Relaxed structures: CoGa2O4

One point defect at a time was put into CoGa2O4: Ga vacancy; Li interstitial. The perfect cell has 28 atoms. Its lattice was held, and the atoms relaxed.

A neutral Ga vacancy in CoGa2O4 (Fd-3m), 28-atom cell, spin-polarized, relaxed in PBE (VASP):
27
Lattice="-4.224 -4.224 0 -4.224 4.224 0 0 0 -8.4479" pbc="T T T"
Co -4.216 -0.008 -8.438
O -3.065 -1.159 -7.513
O -1.004 1.004 -7.456
O -3.265 3.265 -7.483
Ga -3.209 -3.1 -7.325
Ga -1.124 -1.015 -7.325
O -5.375 1.151 -7.307
Co -2.153 2.153 -6.244
O -7.291 0.981 -5.353
O -5.205 3.067 -5.353
Ga -5.28 1.056 -5.28
O -5.355 -0.954 -5.208
O -3.269 1.131 -5.208
Co -4.183 4.183 -4.316
O -5.184 0.96 -3.255
Ga -5.211 -1.097 -3.236
Ga -3.127 0.987 -3.236
O -1.108 1.108 -3.104
O -3.071 3.071 -3.076
O -3.273 -0.951 -3.047
Co -2.119 -2.105 -2.122
O -5.376 -1.145 -1.137
Ga -1.056 1.056 -1.056
O -3.079 1.152 -1.137
Ga -3.168 3.168 -1.056
O -7.482 0.96 -0.973
O -5.184 3.258 -0.973

A neutral Li interstitial in CoGa2O4 (Fd-3m), 28-atom cell, spin-polarized, relaxed in PBE (VASP):
29
Lattice="-4.224 -4.224 0 -4.224 4.224 0 0 0 -8.4479" pbc="T T T"
Co -4.263 0.017 -8.424
O -5.111 -3.282 -7.469
O -7.399 -0.995 -7.497
Ga -7.339 1.01 -7.383
Ga -5.189 3.152 -7.376
O -3.006 -1.192 -7.348
O -5.347 1.142 -7.272
Co -6.273 -2.159 -6.358
O -5.335 3.014 -5.399
Ga -3.114 -1.104 -5.303
Ga -5.206 0.988 -5.302
O -7.25 1.097 -5.335
O -5.111 -1.027 -5.243
O -3.178 0.907 -5.223
Co -4.252 4.145 -4.27
O -3.21 -1.039 -3.263
O -5.086 0.872 -3.347
Ga -5.222 -1.103 -3.228
Ga -3.137 1.027 -3.211
O -5.323 -3.11 -3.101
O -7.251 -1.143 -3.1
Li -6.773 1.338 -2.869
Co -2.788 -1.273 -1.263
O -5.33 -1.194 -1.186
O -3.009 1.083 -1.187
Ga -5.209 -3.188 -1.051
Ga -7.35 -1.096 -1.077
O -7.432 0.964 -0.988
O -5.09 3.279 -0.908
